Crystal record: Pb2Zn4SSe5 (Cm)

Pb2Zn4SSe5 was derived from Cd2Zn4SSe5 (Cm; itself made from ZnSe by substitution) by replacing Cd by Pb.

How was it computed?
Structure relaxed by HSE06 in the program VASP. Relaxed separately: r2SCAN (VASP), the machine-learned potential PET-MAD-S 1.6 and PBEsol (GPAW).

Computing times, on virtual CPUs of a shared Intel Xeon server
Method | k-points | One run
HSE06 (VASP) | 3×3×1 | not given
PBEsol (GPAW) | 6×6×2 | 3.9 min on 8 CPUs
r2SCAN (VASP) | 6×6×2 | not given
r2SCANh (VASP) | 4×4×1 | not given
PET-MAD-S 1.6 | n/a | under 1 s on 1 CPU
One run is the wall time to compute the 12-atom cell from scratch, at fixed geometry with those k-points, plus any analysis of its bands, orbitals and charges, which differs between methods. Semilocal runs correct the energies, forces and stresses of HSE06 (VASP) for a coarse k-mesh, and a single run's time leaves them out.

A machine-learned potential finds that this structure, once disturbed, distorts and gains at least 23 meV per atom. Spin-orbit coupling is left out of the properties listed below, though the crystal holds Pb. The formation energy's elemental references include the S8 molecule. The HSE06 k-mesh is coarse, which can put its gap about 0.1 eV off.

Where are the atoms?
The crystal is monoclinic (Cm). Its primitive cell in extended XYZ format, in Å:
12
Lattice="6.6943 -2.051 0.2939 6.6943 2.051 0.2939 -4.4054 0 11.4913" pbc="T T T"
S 6.655 0 2.256
Zn 7.523 0 4.453
Zn -2.148 0 5.95
Zn 1.356 0 7.646
Zn 5.057 0 9.564
Se -2.049 0 10.64
Se 10.026 0 4.335
Se 0.243 0 5.4
Se 3.841 0 7.401
Se 7.477 0 9.159
Pb 13.155 0 0.609
Pb 3.862 0 2.188

What does the calculation predict?
Band gap (eV): HSE06 gives 1.94, r2SCAN gives 1.42, PBEsol gives 1.08
Formation energy (eV/atom): HSE06 gives −0.684, r2SCAN gives −0.697, PET-MAD-S 1.6 gives −0.722, PBEsol gives −0.526
Volume per atom (Å³): HSE06 gives 26.74, r2SCAN gives 26.33, PET-MAD-S 1.6 gives 26.38, PBEsol gives 25.67
Harmonic-mean electron mass (m_e): r2SCAN gives 0.896
Harmonic-mean hole mass (m_e): r2SCAN gives 0.45

In HSE06 the gap is indirect.

What is known of its stability?
At 0 K, PET-MAD-S 1.6 finds almost no stiffness against one strain.